Relaxed structures: KAsHf2O6

In KAsHf2O6 at 6 GPa, every Hf atom was replaced by Ti, Zr, Nb or Sn. Each began in the structure of KAsHf2O6, and the atoms and the lattice relaxed at 6 GPa within its symmetry.

KAsTi2O6 (Amm2), at 6 GPa, relaxed in r2SCAN (VASP):
{"group": "Amm2", "cell": {"a": 7.596, "b": 5.415, "c": 5.653}, "sites": [["As", "2b", 0.5, 0, 0.8687], ["K", "2a", 0, 0, 0.0028], ["O", "2a", 0, 0, 0.5098], ["O", "2b", 0.5, 0, 0.5558], ["O", "8f", 0.2775, 0.2356, 0.787], ["Ti", "4c", 0.2458, 0, 0.4863]]}

KAsTi2O6 (Amm2), at 6 GPa, relaxed in PBEsol (VASP):
{"group": "Amm2", "cell": {"a": 7.579, "b": 5.39, "c": 5.623}, "sites": [["As", "2b", 0.5, 0, 0.8717], ["K", "2a", 0, 0, 0.0019], ["O", "2a", 0, 0, 0.5109], ["O", "2b", 0.5, 0, 0.5527], ["O", "8f", 0.2776, 0.235, 0.7868], ["Ti", "4c", 0.2459, 0, 0.4868]]}

KAsZr2O6 (Amm2), at 6 GPa, relaxed in r2SCAN (VASP):
{"group": "Amm2", "cell": {"a": 8.137, "b": 5.691, "c": 5.899}, "sites": [["As", "2b", 0.5, 0, 0.8591], ["K", "2a", 0, 0, 0.9904], ["O", "2a", 0, 0, 0.5079], ["O", "2b", 0.5, 0, 0.5606], ["O", "8f", 0.2858, 0.2257, 0.7882], ["Zr", "4c", 0.2477, 0, 0.4936]]}

KAsZr2O6 (Amm2), at 6 GPa, relaxed in PBEsol (VASP):
{"group": "Amm2", "cell": {"a": 8.119, "b": 5.667, "c": 5.869}, "sites": [["As", "2b", 0.5, 0, 0.8609], ["K", "2a", 0, 0, 0.9888], ["O", "2a", 0, 0, 0.5092], ["O", "2b", 0.5, 0, 0.5567], ["O", "8f", 0.2864, 0.225, 0.7885], ["Zr", "4c", 0.2478, 0, 0.4942]]}

KAsNb2O6 (Amm2), at 6 GPa, relaxed in r2SCAN (VASP):
{"group": "Amm2", "cell": {"a": 8.122, "b": 5.577, "c": 5.631}, "sites": [["As", "2b", 0.5, 0, 0.8818], ["K", "2a", 0, 0, 0.0105], ["Nb", "4c", 0.2394, 0, 0.5085], ["O", "2a", 0, 0, 0.5064], ["O", "2b", 0.5, 0, 0.5669], ["O", "8f", 0.2492, 0.245, 0.7688]]}

KAsNb2O6 (Amm2), at 6 GPa, relaxed in PBEsol (VASP):
{"group": "Amm2", "cell": {"a": 8.055, "b": 5.559, "c": 5.625}, "sites": [["As", "2b", 0.5, 0, 0.8761], ["K", "2a", 0, 0, 0.0116], ["Nb", "4c", 0.2408, 0, 0.5103], ["O", "2a", 0, 0, 0.5087], ["O", "2b", 0.5, 0, 0.5554], ["O", "8f", 0.2533, 0.2445, 0.7713]]}

KAsSn2O6 (Amm2), at 6 GPa, relaxed in r2SCAN (VASP):
{"group": "Amm2", "cell": {"a": 7.96, "b": 5.609, "c": 5.791}, "sites": [["As", "2b", 0.5, 0, 0.8687], ["K", "2a", 0, 0, 0.9991], ["O", "2a", 0, 0, 0.4962], ["O", "2b", 0.5, 0, 0.5591], ["O", "8f", 0.2846, 0.2257, 0.7839], ["Sn", "4c", 0.2476, 0, 0.4996]]}

KAsSn2O6 (Amm2), at 6 GPa, relaxed in PBEsol (VASP):
{"group": "Amm2", "cell": {"a": 7.966, "b": 5.611, "c": 5.786}, "sites": [["As", "2b", 0.5, 0, 0.872], ["K", "2a", 0, 0, 0.996], ["O", "2a", 0, 0, 0.4924], ["O", "2b", 0.5, 0, 0.5577], ["O", "8f", 0.2858, 0.2241, 0.7854], ["Sn", "4c", 0.2478, 0, 0.4991]]}
